Triclinic CaTlSbBr5Cl from first principles

CaTlSbBr5Cl was modelled from CaTlSbCl6 (P312) by replacing 83.3% of the Cl by Br in an ordered pattern.

How was it computed?
r2SCAN: meta-GGA DFT (our DFT code), gave the structure
HSE06: hybrid DFT (our DFT code), at the r2SCAN geometry
PBEsol: plane-wave DFT (our DFT code), relaxed for itself

Computing times, on virtual CPUs of a shared AMD EPYC server
Method | k-points | One run
r2SCAN (our DFT code) | 4×4×4 | 2.1 min on 1 CPU
PBEsol (our DFT code) | 4×4×4 | 1.7 min on 1 CPU
MVS (VASP) | 4×4×4 | not given
ωB97X (VASP) | 2×2×2 | not given
HSE06 (our DFT code) | 2×2×2 | 57 s on 1 CPU
One run is the wall time to compute the 9-atom cell from scratch, at fixed geometry with those k-points, plus any analysis of its bands, orbitals and charges, which differs between methods.

Spin-orbit coupling is left out of the properties listed below, though the crystal holds Sb and Tl. The formation energy's elemental references include the Br2 molecule.

What does the calculation predict?
Property | r2SCAN | HSE06 | PBEsol
Band gap (eV) | 2.98 | 3.38 | 2.56
Formation energy (eV/atom) | −1.446 | n/a | −1.305
Volume per atom (Å³) | 36.49 | n/a | 35.16
Bulk modulus (GPa) | n/a | n/a | 15
Harmonic-mean hole mass (m_e) | 1.45 | n/a | 1.33
Long-wavelength refractive index | 1.95 | n/a | 2.06

In r2SCAN the gap is indirect. ωB97X typically makes a semiconductor's gap 4.2 eV too wide. The hybrid ωB97X in the program VASP disagrees on the band gap, giving 7.45 eV.

What is known of its stability?
At 0 K, r2SCAN finds a vibration that is very soft or unstable.

Where are the atoms?
The crystal is triclinic (P1). Its primitive cell in extended XYZ format, in Å:
9
Lattice="7.3894 -0.0135 0.1294 -3.7064 6.2851 -0.0446 0.1269 0.0226 7.0801" pbc="T T T"
Br 2.714 0.052 5.233
Br 6.06 2.22 5.236
Br 2.465 4.035 5.169
Br -2.238 3.922 1.803
Br 1.525 2.296 1.895
Cl 4.685 0.056 2.119
Ca 0.079 4.215 3.522
Sb 3.766 2.092 3.605
Tl 7.278 -0.01 0.252